Relaxed structures: GdPtBi

In GdPtBi, one Bi atom in 8 was replaced by Ag, Cd or Sb. All runs used one cell of 24 atoms, in which the atoms and the lattice relaxed.

Ag substituting for Bi in GdPtBi (F-43m), 1 in 8, spin-polarized, relaxed in PBE (VASP):
{"group": "F-43m", "cell": {"a": 13.561}, "sites": [["Ag", "4a", 0, 0, 0], ["Bi", "4b", 0, 0, 0.5], ["Bi", "24g", 0.002, 0.25, 0.75], ["Gd", "4c", 0.25, 0.25, 0.25], ["Gd", "4d", 0.25, 0.25, 0.75], ["Gd", "24f", 0, 0, 0.2473], ["Pt", "16e", 0.1248, 0.1248, 0.6248], ["Pt", "16e", 0.1275, 0.1275, 0.1275]]}

Sb substituting for Bi in GdPtBi (F-43m), 1 in 8, spin-polarized, relaxed in PBE (VASP):
{"group": "F-43m", "cell": {"a": 13.547}, "sites": [["Bi", "4b", 0, 0, 0.5], ["Bi", "24g", 0.0003, 0.25, 0.25], ["Gd", "4c", 0.25, 0.25, 0.25], ["Gd", "4d", 0.25, 0.25, 0.75], ["Gd", "24f", 0, 0, 0.2492], ["Pt", "16e", 0.1223, 0.1223, 0.1223], ["Pt", "16e", 0.125, 0.125, 0.625], ["Sb", "4a", 0, 0, 0]]}
